Relaxed structures: SnGe3Si2N8

In SnGe3Si2N8, one Si atom in 4 (6-fold site) was replaced by Al or Sb. All runs used one cell of 28 atoms, in which the atoms and the lattice relaxed.

Al substituting for Si (6-fold site) in SnGe3Si2N8 (R3m), 1 in 4, spin-polarized, relaxed in PBEsol:
28
Lattice="5.8445 0 0 -2.9223 -5.0615 0 2.9223 1.6872 -9.5178" pbc="T T T"
Ge 1.452 -2.536 -8.931
Ge 4.392 -2.536 -8.931
Ge 2.922 0.01 -8.931
N 0 -3.374 -7.926
N 2.922 -3.285 -7.685
N 1.538 -0.888 -7.685
N 4.306 -0.888 -7.685
Si 5.845 0 -7.114
Si 2.922 -1.687 -6.526
Sn 0 -3.374 -5.93
N 1.664 -2.413 -5.347
N 4.18 -2.413 -5.347
N 2.922 -0.235 -5.347
N 5.845 0 -5.296
Ge 2.922 -3.367 -4.159
Ge 1.467 -0.847 -4.159
Ge 4.377 -0.847 -4.159
N 2.922 -1.687 -3.173
N -1.488 -4.234 -3.013
N 1.488 -4.234 -3.013
N 0 -1.656 -3.013
Si 0 -3.374 -2.429
Al 5.845 0 -1.792
Sn 2.922 -1.687 -1.166
N 0 -3.374 -0.557
N 2.922 -3.564 -0.519
N 1.297 -0.749 -0.519
N 4.547 -0.749 -0.519

Sb substituting for Si (6-fold site) in SnGe3Si2N8 (R3m), 1 in 4, relaxed in PBEsol:
28
Lattice="5.9001 0 0 -2.9501 -5.1097 0 2.9501 1.7032 -9.6742" pbc="T T T"
Ge 1.483 -2.551 -9.003
Ge 4.418 -2.551 -9.003
Ge 2.95 -0.009 -9.003
N 0 -3.406 -8.054
N 2.95 -3.315 -7.796
N 1.554 -0.897 -7.796
N 4.346 -0.897 -7.796
Si 5.9 0 -7.221
Si 2.95 -1.703 -6.635
Sn 0 -3.406 -6.05
N 1.675 -2.44 -5.461
N 4.225 -2.44 -5.461
N 2.95 -0.231 -5.461
N 5.9 0 -5.392
Ge 2.95 -3.376 -4.313
Ge 1.501 -0.867 -4.313
Ge 4.399 -0.867 -4.313
N 2.95 -1.703 -3.263
N -1.469 -4.254 -3.097
N 1.469 -4.254 -3.097
N 0 -1.711 -3.097
Si 0 -3.406 -2.411
Sb 5.9 0 -1.819
Sn 2.95 -1.703 -1.248
N 0 -3.406 -0.551
N 2.95 -3.55 -0.456
N 1.351 -0.78 -0.456
N 4.549 -0.78 -0.456
